Tetragonal TiSnTe4 from first principles

The starting structure is that of SnS2 (I-42d), with half of the Sn replaced by Ti and S replaced by Te in one ordered arrangement.

How was it computed?
Structure relaxed by r2SCAN in our DFT code. Also run on that structure: the hybrid HSE06 (VASP). Relaxed separately: PBEsol (our DFT code).

Computing times, on virtual CPUs of a shared AMD EPYC server
Method | k-points | One run
r2SCAN (our DFT code) | 6×6×6 | 82 s on 1 CPU
PBEsol (our DFT code) | 6×6×6 | 45 s on 1 CPU
MS2 (VASP) | 6×6×6 | not given
LMBJ (VASP) | 6×6×6 | not given
HSE06 (VASP) | 3×3×3 | not given
HISS+SOC (our DFT code) | 3×3×3 | 2.1 min on 4 CPUs
One run is the wall time to compute the 6-atom cell from scratch, at fixed geometry with those k-points, plus any analysis of its bands, orbitals and charges, which differs between methods.

Spin-orbit coupling is left out of the properties listed below, though the crystal holds Te. For the thermal conductivity, force constants were fitted to randomly displaced supercells, with k-meshes of their own, for the phonons' Boltzmann equation with three-phonon, four-phonon and isotope scattering. The crystal is perfect, ordered and at its 0 K volume, and conduction and scattering by electrons are left out. With r2SCAN or PBEsol, half of about 90 measured crystals came within a fifth and nine in ten within a factor of 2, not counting the softest and most anharmonic, for which no value is given. Heat that tunnels between modes is added, by Wigner's formula. Where vibrations are sensitive to thermal motion, as here, PBEsol has typically come out a sixth too low.

Where are the atoms?
The crystal is tetragonal (I-4). Its primitive cell in extended XYZ format, in Å:
6
Lattice="-3.1365 3.1365 5.7556 3.1365 -3.1365 5.7556 3.1365 3.1365 -5.7556" pbc="T T T"
Ti 0 0 0
Sn 0 3.137 2.878
Te 1.472 1.621 7.097
Te 1.621 -1.472 4.415
Te 1.665 1.515 1.341
Te 1.515 4.608 -1.341

What does the calculation predict?
Property | r2SCAN | HSE06 | PBEsol
Band gap (eV) | 0.21 | 0.57 | 0.00
Formation energy (eV/atom) | −0.342 | n/a | −0.182
Volume per atom (Å³) | 37.75 | n/a | 33.81
Mean lattice thermal conductivity at 300 K (W/(m K)) | 0.507 | n/a | n/a

What is known of its stability?
At 0 K, r2SCAN finds no imaginary vibration at the zone centre.